Relaxed structures: ZrMoS4

A uniaxial stress strained ZrMoS4 along [0001]. Positive strain is tensile. The atoms and the rest of the lattice relaxed, so that the only stress is the imposed one.

ZrMoS4 (P-6m2), -1.6% uniaxial strain along [0001], relaxed in PBE+D3(BJ) (VASP):
{"group": "P-6m2", "cell": {"a": 3.339, "c": 11.827}, "sites": [["Mo", "1c", "1/3", "2/3", 0], ["S", "2g", 0, 0, 0.1269], ["S", "2h", "1/3", "2/3", 0.3625], ["Zr", "1b", 0, 0, 0.5]]}

ZrMoS4 (P-6m2), -0.8% uniaxial strain along [0001], relaxed in PBE+D3(BJ) (VASP):
{"group": "P-6m2", "cell": {"a": 3.337, "c": 11.923}, "sites": [["Mo", "1c", "1/3", "2/3", 0], ["S", "2g", 0, 0, 0.1261], ["S", "2h", "1/3", "2/3", 0.3634], ["Zr", "1b", 0, 0, 0.5]]}

ZrMoS4 (P-6m2), +0.8% uniaxial strain along [0001], relaxed in PBE+D3(BJ) (VASP):
{"group": "P-6m2", "cell": {"a": 3.335, "c": 12.115}, "sites": [["Mo", "1c", "1/3", "2/3", 0], ["S", "2g", 0, 0, 0.1243], ["S", "2h", "1/3", "2/3", 0.3652], ["Zr", "1b", 0, 0, 0.5]]}

ZrMoS4 (P-6m2), +1.6% uniaxial strain along [0001], relaxed in PBE+D3(BJ) (VASP):
{"group": "P-6m2", "cell": {"a": 3.334, "c": 12.211}, "sites": [["Mo", "1c", "1/3", "2/3", 0], ["S", "2g", 0, 0, 0.1235], ["S", "2h", "1/3", "2/3", 0.3662], ["Zr", "1b", 0, 0, 0.5]]}

ZrMoS4 (P-6m2), +1.6% uniaxial strain along [0001], other dimensions held, relaxed in PBE+D3(BJ) (VASP):
{"group": "P-6m2", "cell": {"a": 3.336, "c": 12.211}, "sites": [["Mo", "1c", "1/3", "2/3", 0], ["S", "2g", 0, 0, 0.1234], ["S", "2h", "1/3", "2/3", 0.3662], ["Zr", "1b", 0, 0, 0.5]]}
